Relaxed structures: KLiNb2Se4

A uniaxial stress strained KLiNb2Se4 along [11-20]. Positive strain is tensile. Indices refer to the conventional cell of the ordered crystal (P-3m1). The atoms and the rest of the lattice relaxed, so that the only stress is the imposed one.

KLiNb2Se4 (P-3m1), +1% uniaxial strain along [11-20], relaxed in PBEsol (ABINIT):
{"group": "C2/m", "cell": {"a": 6.086, "b": 3.558, "c": 14.779, "beta": 90.1}, "sites": [["K", "2a", 0, 0, 0], ["Li", "2c", 0, 0, 0.5], ["Nb", "4i", 0.0007, 0, 0.7255], ["Se", "4i", 0.1646, 0.5, 0.1646], ["Se", "4i", 0.1655, 0.5, 0.3851]]}

KLiNb2Se4 (P-3m1), +2% uniaxial strain along [11-20], relaxed in PBEsol (ABINIT):
{"group": "C2/m", "cell": {"a": 6.07, "b": 3.593, "c": 14.745, "beta": 90.2}, "sites": [["K", "2a", 0, 0, 0], ["Li", "2c", 0, 0, 0.5], ["Nb", "4i", 0.0015, 0, 0.7254], ["Se", "4i", 0.1624, 0.5, 0.1648], ["Se", "4i", 0.1641, 0.5, 0.3852]]}

KLiNb2Se4 (P-3m1), +3% uniaxial strain along [11-20], relaxed in PBEsol (ABINIT):
{"group": "C2/m", "cell": {"a": 6.053, "b": 3.628, "c": 14.713, "beta": 90.31}, "sites": [["K", "2a", 0, 0, 0], ["Li", "2c", 0, 0, 0.5], ["Nb", "4i", 0.0023, 0, 0.7253], ["Se", "4i", 0.16, 0.5, 0.1649], ["Se", "4i", 0.1628, 0.5, 0.3853]]}

KLiNb2Se4 (P-3m1), +3% uniaxial strain along [11-20], other dimensions held, relaxed in PBEsol (ABINIT):
{"group": "C2/m", "cell": {"a": 6.101, "b": 3.628, "c": 14.811, "beta": 90.0}, "sites": [["K", "2a", 0, 0, 0], ["Li", "2c", 0, 0, 0.5], ["Nb", "4i", 0.0015, 0, 0.2745], ["Se", "4i", 0.1627, 0.5, 0.8345], ["Se", "4i", 0.1631, 0.5, 0.6157]]}
